Relaxed structures: MnPt3

In MnPt3, one Mn atom in 8 was replaced by Ti, Fe or Co. All runs used one cell of 32 atoms, in which the atoms and the lattice relaxed.

MnPt3 (Pm-3m), spin-polarized, relaxed in SOGGA (VASP):
{"group": "Pm-3m", "cell": {"a": 3.856}, "sites": [["Mn", "1a", 0, 0, 0], ["Pt", "3c", 0, 0.5, 0.5]]}

Ti substituting for Mn in MnPt3 (Pm-3m), 1 in 8, spin-polarized, relaxed in PBEsol (our DFT code):
{"group": "Pm-3m", "cell": {"a": 7.751}, "sites": [["Mn", "1b", 0.5, 0.5, 0.5], ["Mn", "3c", 0, 0.5, 0.5], ["Mn", "3d", 0, 0, 0.5], ["Pt", "12i", 0, 0.2492, 0.2492], ["Pt", "12j", 0.2499, 0.2499, 0.5], ["Ti", "1a", 0, 0, 0]]}

Ti substituting for Mn in MnPt3 (Pm-3m), 1 in 8, spin-polarized, relaxed in SOGGA (VASP):
{"group": "Pm-3m", "cell": {"a": 7.719}, "sites": [["Mn", "1b", 0.5, 0.5, 0.5], ["Mn", "3c", 0, 0.5, 0.5], ["Mn", "3d", 0, 0, 0.5], ["Pt", "12i", 0, 0.2493, 0.2493], ["Pt", "12j", 0.2499, 0.2499, 0.5], ["Ti", "1a", 0, 0, 0]]}

Fe substituting for Mn in MnPt3 (Pm-3m), 1 in 8, spin-polarized, relaxed in PBEsol (our DFT code):
{"group": "Pm-3m", "cell": {"a": 7.743}, "sites": [["Fe", "1a", 0, 0, 0], ["Mn", "1b", 0.5, 0.5, 0.5], ["Mn", "3c", 0, 0.5, 0.5], ["Mn", "3d", 0, 0, 0.5], ["Pt", "12i", 0, 0.2488, 0.2488], ["Pt", "12j", 0.2497, 0.2497, 0.5]]}

Fe substituting for Mn in MnPt3 (Pm-3m), 1 in 8, spin-polarized, relaxed in SOGGA (VASP):
{"group": "Pm-3m", "cell": {"a": 7.711}, "sites": [["Fe", "1a", 0, 0, 0], ["Mn", "1b", 0.5, 0.5, 0.5], ["Mn", "3c", 0, 0.5, 0.5], ["Mn", "3d", 0, 0, 0.5], ["Pt", "12i", 0, 0.2488, 0.2488], ["Pt", "12j", 0.2497, 0.2497, 0.5]]}

Co substituting for Mn in MnPt3 (Pm-3m), 1 in 8, spin-polarized, relaxed in PBEsol (our DFT code):
{"group": "Pm-3m", "cell": {"a": 7.739}, "sites": [["Co", "1a", 0, 0, 0], ["Mn", "1b", 0.5, 0.5, 0.5], ["Mn", "3c", 0, 0.5, 0.5], ["Mn", "3d", 0, 0, 0.5], ["Pt", "12i", 0, 0.2485, 0.2485], ["Pt", "12j", 0.2498, 0.2498, 0.5]]}

Co substituting for Mn in MnPt3 (Pm-3m), 1 in 8, spin-polarized, relaxed in SOGGA (VASP):
{"group": "Pm-3m", "cell": {"a": 7.706}, "sites": [["Co", "1a", 0, 0, 0], ["Mn", "1b", 0.5, 0.5, 0.5], ["Mn", "3c", 0, 0.5, 0.5], ["Mn", "3d", 0, 0, 0.5], ["Pt", "12i", 0, 0.2485, 0.2485], ["Pt", "12j", 0.2498, 0.2498, 0.5]]}
